Relaxed structures: Pb3GeO4

In Pb3GeO4 at 3 GPa, every O atom was replaced by S, Se or Te. Each began in the structure of Pb3GeO4, and the atoms and the lattice relaxed at 3 GPa within its symmetry.

Pb3GeS4 (Cm), at 3 GPa, relaxed in rev-vdW-DF2 (VASP):
{"group": "Cm", "cell": {"a": 5.801, "b": 5.774, "c": 11.566, "beta": 90.95}, "sites": [["Ge", "2a", 0.0231, 0.5, 0.2694], ["Pb", "2a", 0.0015, 0.5, 0.7655], ["Pb", "2a", 0.0088, 0, 0.0178], ["Pb", "2a", 0.0139, 0, 0.51], ["S", "2a", 0.008, 0.5, 0.0081], ["S", "2a", 0.0093, 0.5, 0.4878], ["S", "2a", 0.4437, 0.5, 0.2631], ["S", "2a", 0.4916, 0.5, 0.7613]]}

Pb3GeSe4 (Cm), at 3 GPa, relaxed in rev-vdW-DF2 (VASP):
{"group": "Cm", "cell": {"a": 5.989, "b": 5.96, "c": 11.939, "beta": 90.03}, "sites": [["Ge", "2a", 0.0275, 0.5, 0.2657], ["Pb", "2a", 0.0015, 0.5, 0.7645], ["Pb", "2a", 0.0038, 0, 0.0147], ["Pb", "2a", 0.011, 0, 0.5091], ["Se", "2a", 0.0034, 0.5, 0.4939], ["Se", "2a", 0.4621, 0.5, 0.2606], ["Se", "2a", 0.4931, 0.5, 0.7593], ["Se", "2a", 0.4976, 0, 0.0153]]}

Pb3GeTe4 (Cm), at 3 GPa, relaxed in rev-vdW-DF2 (VASP):
{"group": "Cm", "cell": {"a": 6.304, "b": 6.277, "c": 12.554, "beta": 90.02}, "sites": [["Ge", "2a", 0.0325, 0.5, 0.2603], ["Pb", "2a", 0.0006, 0.5, 0.7603], ["Pb", "2a", 0.0016, 0, 0.5091], ["Pb", "2a", 0.0017, 0, 0.0119], ["Te", "2a", 0.4792, 0.5, 0.2605], ["Te", "2a", 0.4942, 0.5, 0.7605], ["Te", "2a", 0.4951, 0, 0.4992], ["Te", "2a", 0.4952, 0, 0.0212]]}
